Relaxed structures: In7As5Sb2

In In7As5Sb2, one As atom in 15 (site 1 of 5) was replaced by S or Ge. All runs used one cell of 42 atoms, in which the atoms and the lattice relaxed.

In7As5Sb2 (Cm), relaxed in BEEF-vdW (VASP):
{"group": "Cm", "cell": {"a": 7.797, "b": 4.493, "c": 25.894, "beta": 95.73}, "sites": [["As", "2a", 0.0014, 0, 0.0048], ["As", "2a", 0.1396, 0, 0.4192], ["As", "2a", 0.2142, 0.5, 0.1429], ["As", "2a", 0.2888, 0, 0.8667], ["As", "2a", 0.4268, 0, 0.281], ["In", "2a", 0.0367, 0.5, 0.6079], ["In", "2a", 0.1046, 0, 0.3141], ["In", "2a", 0.1793, 0.5, 0.0381], ["In", "2a", 0.2543, 0, 0.7625], ["In", "2a", 0.3176, 0.5, 0.4524], ["In", "2a", 0.3922, 0, 0.1761], ["In", "2a", 0.4669, 0.5, 0.9001], ["Sb", "2a", 0.0724, 0.5, 0.7193], ["Sb", "2a", 0.3551, 0.5, 0.5649]]}

In7As5Sb2 (Cm), relaxed in HSE06 (our DFT code):
{"group": "Cm", "cell": {"a": 7.647, "b": 4.402, "c": 25.362, "beta": 95.72}, "sites": [["As", "2a", 0.0013, 0, 0.0048], ["As", "2a", 0.1398, 0, 0.4196], ["As", "2a", 0.2142, 0.5, 0.143], ["As", "2a", 0.2884, 0, 0.8665], ["As", "2a", 0.427, 0, 0.2813], ["In", "2a", 0.0371, 0.5, 0.6077], ["In", "2a", 0.1049, 0, 0.3144], ["In", "2a", 0.1793, 0.5, 0.038], ["In", "2a", 0.2543, 0, 0.762], ["In", "2a", 0.3178, 0.5, 0.4527], ["In", "2a", 0.3921, 0, 0.1762], ["In", "2a", 0.4665, 0.5, 0.8998], ["Sb", "2a", 0.0721, 0.5, 0.7191], ["Sb", "2a", 0.3552, 0.5, 0.565]]}

S substituting for As (site 1 of 5) in In7As5Sb2 (Cm), 1 in 15, relaxed in r2SCAN (our DFT code):
42
Lattice="6.6535 -3.8419 0 0 -7.6839 -0.0001 0 2.5611 -25.0444" pbc="T T T"
In 0 -5.123 -22.495
In 4.436 -5.123 -22.509
In 2.218 -1.281 -22.494
As 4.436 -7.678 -21.748
As 2.223 -3.845 -21.749
As 6.649 -3.845 -21.749
In 4.436 -7.669 -19.089
In 2.231 -3.85 -19.089
In 6.64 -3.85 -19.089
Sb 2.208 -6.409 -18.034
Sb 0.01 -2.567 -18.034
Sb 4.436 -2.551 -18.034
In 2.215 -6.404 -15.204
In 0.003 -2.563 -15.204
In 4.435 -2.559 -15.204
Sb 4.436 -5.123 -14.153
Sb 6.653 -8.964 -14.144
Sb 2.218 -1.28 -14.144
In 6.652 -8.963 -11.298
In 4.436 -5.125 -11.304
In 2.22 -1.28 -11.298
As 4.436 -7.683 -10.492
As 2.219 -3.842 -10.505
As 6.653 -3.842 -10.505
In 2.218 -3.842 -7.85
In -0.001 0 -7.85
In 4.436 -7.683 -7.832
As 2.212 -6.4 -7.052
As 0.006 -2.558 -7.052
As 4.436 -2.567 -7.052
In 2.202 -6.395 -4.414
In 0.016 -2.553 -4.413
In 4.436 -2.58 -4.413
As 6.63 -8.951 -3.599
As 4.436 -5.15 -3.6
As 2.241 -1.267 -3.599
In 0.025 -5.137 -0.98
In 4.436 -5.095 -0.98
In 2.193 -1.295 -0.98
S 4.436 -7.684 -0.14
As 2.218 -3.842 -0.103
As 0 0 -0.103

S substituting for As (site 1 of 5) in In7As5Sb2 (Cm), 1 in 15, relaxed in PBEsol (our DFT code):
42
Lattice="6.6226 -3.8243 0 0 -7.6487 -0.0001 0 2.5493 -24.9244" pbc="T T T"
In 0 -5.101 -22.383
In 4.415 -5.101 -22.408
In 2.208 -1.276 -22.383
As 4.415 -7.644 -21.641
As 2.213 -3.829 -21.642
As 6.617 -3.829 -21.642
In 4.415 -7.631 -18.995
In 2.225 -3.836 -18.996
In 6.606 -3.836 -18.996
Sb 2.195 -6.382 -17.943
Sb 0.013 -2.558 -17.943
Sb 4.415 -2.537 -17.943
In 2.204 -6.376 -15.131
In 0.004 -2.551 -15.131
In 4.415 -2.547 -15.131
Sb -0.001 -5.098 -14.073
Sb 4.415 -5.1 -14.084
Sb 2.209 -1.274 -14.073
In 4.415 -5.101 -11.252
In 6.621 -8.921 -11.244
In 2.21 -1.273 -11.244
As 2.209 -3.823 -10.46
As 6.622 -3.823 -10.46
As 4.415 -7.646 -10.444
In 4.415 -7.647 -7.794
In 2.208 -3.824 -7.815
In 6.622 -3.824 -7.815
As 2.201 -6.369 -7.022
As 4.415 -2.554 -7.022
As 0.006 -2.545 -7.022
In 2.189 -6.364 -4.392
In 4.415 -2.57 -4.392
In 0.018 -2.539 -4.392
As 6.598 -8.909 -3.587
As 4.415 -5.128 -3.588
As 2.232 -1.26 -3.587
In 0.018 -5.111 -0.973
In 4.415 -5.078 -0.974
In 2.189 -1.286 -0.973
S 4.415 -7.649 -0.142
As 2.207 -3.825 -0.1
As 0 0 -0.1

S substituting for As (site 1 of 5) in In7As5Sb2 (Cm), 1 in 15, relaxed in BEEF-vdW (VASP):
42
Lattice="6.7841 -3.9172 0.0001 0 -7.8344 0.0002 0 2.6123 -25.5461" pbc="T T T"
In 4.523 -5.223 -22.961
In 0 -5.223 -22.944
In 2.261 -1.306 -22.944
As 4.523 -7.83 -22.175
As 2.265 -3.919 -22.175
As 6.78 -3.919 -22.175
In 4.523 -7.813 -19.462
In 2.278 -3.924 -19.463
In 6.768 -3.924 -19.463
Sb 2.249 -6.532 -18.391
Sb 0.012 -2.615 -18.391
Sb 4.523 -2.596 -18.392
In 2.258 -6.526 -15.506
In 0.003 -2.609 -15.506
In 4.523 -2.605 -15.506
Sb 6.783 -9.136 -14.431
Sb 4.523 -5.22 -14.439
Sb 2.262 -1.301 -14.431
In 6.782 -9.139 -11.53
In 4.523 -5.225 -11.536
In 2.263 -1.304 -11.53
As 4.523 -7.833 -10.705
As 2.262 -3.917 -10.718
As 6.783 -3.917 -10.718
In 4.523 -7.835 -7.992
In 2.262 -3.918 -8.011
In -0.001 -0.001 -8.011
As 2.256 -6.526 -7.197
As 0.006 -2.609 -7.197
As 4.523 -2.618 -7.197
In 2.245 -6.522 -4.504
In 0.016 -2.605 -4.505
In 4.523 -2.633 -4.504
As 6.76 -9.128 -3.675
As 4.523 -5.253 -3.675
As 2.286 -1.294 -3.675
In 0.023 -5.238 -1.002
In 4.523 -5.199 -1.001
In 2.238 -1.321 -1.002
S 4.523 -7.835 -0.141
As 2.262 -3.918 -0.1
As 0 -0.001 -0.101

S substituting for As (site 1 of 5) in In7As5Sb2 (Cm), 1 in 15, relaxed in HSE06 (our DFT code):
42
Lattice="6.6396 -3.8344 0.0001 0 -7.6687 0.0002 0 2.5569 -25.1338" pbc="T T T"
In 0 -5.113 -22.583
In 4.426 -5.113 -22.588
In 2.213 -1.278 -22.583
As 4.426 -7.665 -21.802
As 2.217 -3.837 -21.803
As 6.636 -3.837 -21.803
In 4.426 -7.654 -19.144
In 2.226 -3.842 -19.145
In 6.627 -3.842 -19.145
Sb 2.203 -6.396 -18.089
Sb 0.01 -2.562 -18.089
Sb 4.426 -2.546 -18.089
In 2.211 -6.392 -15.263
In 0.003 -2.557 -15.263
In 4.426 -2.555 -15.263
Sb 6.639 -8.946 -14.203
Sb 4.426 -5.113 -14.21
Sb 2.214 -1.277 -14.203
In 6.638 -8.946 -11.362
In 4.426 -5.114 -11.367
In 2.215 -1.277 -11.362
As 2.214 -3.834 -10.554
As 6.639 -3.834 -10.554
As 4.426 -7.667 -10.544
In 4.426 -7.667 -7.886
In 2.214 -3.834 -7.901
In 0 0.001 -7.901
As 2.208 -6.387 -7.077
As 0.005 -2.552 -7.077
As 4.426 -2.56 -7.077
In 2.2 -6.382 -4.434
In 4.426 -2.571 -4.434
In 0.014 -2.547 -4.434
As 6.618 -8.933 -3.599
As 4.426 -5.135 -3.6
As 2.234 -1.265 -3.6
In 0.019 -5.124 -0.97
In 4.426 -5.091 -0.97
In 2.194 -1.29 -0.97
S 4.426 -7.669 -0.117
As 2.213 -3.835 -0.097
As 0 0 -0.098

Ge substituting for As (site 1 of 5) in In7As5Sb2 (Cm), 1 in 15, relaxed in r2SCAN (our DFT code):
42
Lattice="6.6069 -3.8152 -0.002 0 -7.6303 -0.004 0 2.5301 -25.3028" pbc="T T T"
In 0 -5.098 -22.806
In 4.405 -5.095 -22.831
In 2.202 -1.283 -22.804
As 4.405 -7.642 -21.94
As 2.201 -3.825 -21.936
As 0.001 -0.01 -21.934
In 4.404 -7.647 -19.325
In 2.193 -3.817 -19.321
In 0.009 -0.002 -19.319
Sb 2.209 -6.363 -18.192
Sb 6.599 -6.363 -18.192
Sb 4.404 -2.559 -18.191
In 2.204 -6.363 -15.386
In 6.604 -6.363 -15.386
In 4.404 -2.552 -15.384
Sb 0 -5.093 -14.279
Sb 4.404 -5.094 -14.272
Sb 2.202 -1.279 -14.277
In 0.001 -5.093 -11.429
In 4.405 -5.091 -11.423
In 2.201 -1.278 -11.427
As 4.405 -7.637 -10.61
As 2.202 -3.821 -10.6
As 0.001 -0.005 -10.599
In 4.405 -7.637 -7.946
In 2.202 -3.821 -7.934
In 0.001 -0.006 -7.932
As 2.206 -6.366 -7.117
As 6.604 -6.366 -7.117
As 4.405 -2.547 -7.115
In 2.213 -6.37 -4.452
In 6.596 -6.37 -4.452
In 4.405 -2.536 -4.449
As 0.013 -5.099 -3.624
As 4.405 -5.078 -3.622
As 2.189 -1.284 -3.622
In 6.574 -8.883 -0.956
In 4.405 -5.125 -0.952
In 2.236 -1.253 -0.953
As 2.202 -3.816 -0.152
Ge 4.405 -7.632 -0.136
As 0.001 -0.001 -0.15

Ge substituting for As (site 1 of 5) in In7As5Sb2 (Cm), 1 in 15, relaxed in PBEsol (our DFT code):
42
Lattice="6.5766 -3.7981 -0.0033 0 -7.5961 -0.0066 0 2.5103 -25.195" pbc="T T T"
In 0.001 -5.084 -22.711
In 4.384 -5.081 -22.732
In 2.192 -1.286 -22.708
As 4.384 -7.616 -21.853
As 2.192 -3.818 -21.846
As 0.001 -0.02 -21.843
In 4.385 -7.622 -19.247
In 2.182 -3.806 -19.239
In 0.012 -0.008 -19.236
Sb 2.202 -6.341 -18.116
Sb 6.568 -6.341 -18.116
Sb 4.385 -2.556 -18.114
In 2.196 -6.339 -15.324
In 6.574 -6.339 -15.324
In 4.385 -2.544 -15.322
Sb 0.001 -5.076 -14.22
Sb 4.385 -5.074 -14.211
Sb 2.192 -1.278 -14.217
In 0.002 -5.073 -11.385
In 4.385 -5.07 -11.378
In 2.191 -1.275 -11.382
As 4.385 -7.606 -10.57
As 2.191 -3.806 -10.558
As 0.001 -0.008 -10.554
In 4.384 -7.605 -7.917
In 2.191 -3.806 -7.902
In 0 -0.008 -7.899
As 2.195 -6.34 -7.089
As 6.573 -6.34 -7.089
As 4.384 -2.538 -7.085
In 2.203 -6.343 -4.435
In 6.564 -6.343 -4.435
In 4.384 -2.525 -4.431
As 0.013 -5.078 -3.608
As 4.384 -5.056 -3.606
As 2.178 -1.28 -3.605
In 6.545 -8.845 -0.954
In 4.384 -5.099 -0.947
In 2.223 -1.249 -0.947
As 2.191 -3.799 -0.154
As 0 -0.001 -0.151
Ge 4.384 -7.598 -0.138

Ge substituting for As (site 1 of 5) in In7As5Sb2 (Cm), 1 in 15, relaxed in BEEF-vdW (VASP):
42
Lattice="6.7415 -3.8928 -0.0023 0 -7.7855 -0.0045 0 2.5801 -25.8168" pbc="T T T"
In 0 -5.203 -23.263
In 4.494 -5.2 -23.284
In 2.247 -1.31 -23.26
As 4.494 -7.799 -22.378
As 2.245 -3.904 -22.373
As 0.002 -0.011 -22.372
In 4.493 -7.801 -19.71
In 2.236 -3.891 -19.706
In 0.01 0.002 -19.704
Sb 2.254 -6.489 -18.564
Sb 6.732 -6.488 -18.564
Sb 4.494 -2.609 -18.562
In 2.246 -6.489 -15.7
In 6.739 -6.488 -15.7
In 4.494 -2.602 -15.698
Sb 6.739 -9.085 -14.582
Sb 4.492 -5.196 -14.573
Sb 2.248 -1.301 -14.578
In 0.001 -5.199 -11.672
In 4.494 -5.197 -11.667
In 2.246 -1.306 -11.67
As 4.494 -7.794 -10.831
As 2.246 -3.9 -10.821
As 0 -0.007 -10.819
In 4.495 -7.794 -8.113
In 2.247 -3.901 -8.101
In 0.001 -0.008 -8.099
As 2.251 -6.498 -7.264
As 6.739 -6.498 -7.264
As 4.495 -2.601 -7.261
In 2.259 -6.503 -4.546
In 6.732 -6.503 -4.546
In 4.495 -2.591 -4.542
As 0.015 -5.207 -3.694
As 4.495 -5.185 -3.692
As 2.235 -1.314 -3.692
In 6.712 -9.068 -0.974
In 4.495 -5.226 -0.969
In 2.279 -1.282 -0.969
Ge 4.495 -7.789 -0.133
As 2.248 -3.895 -0.148
As 0.001 -0.003 -0.146
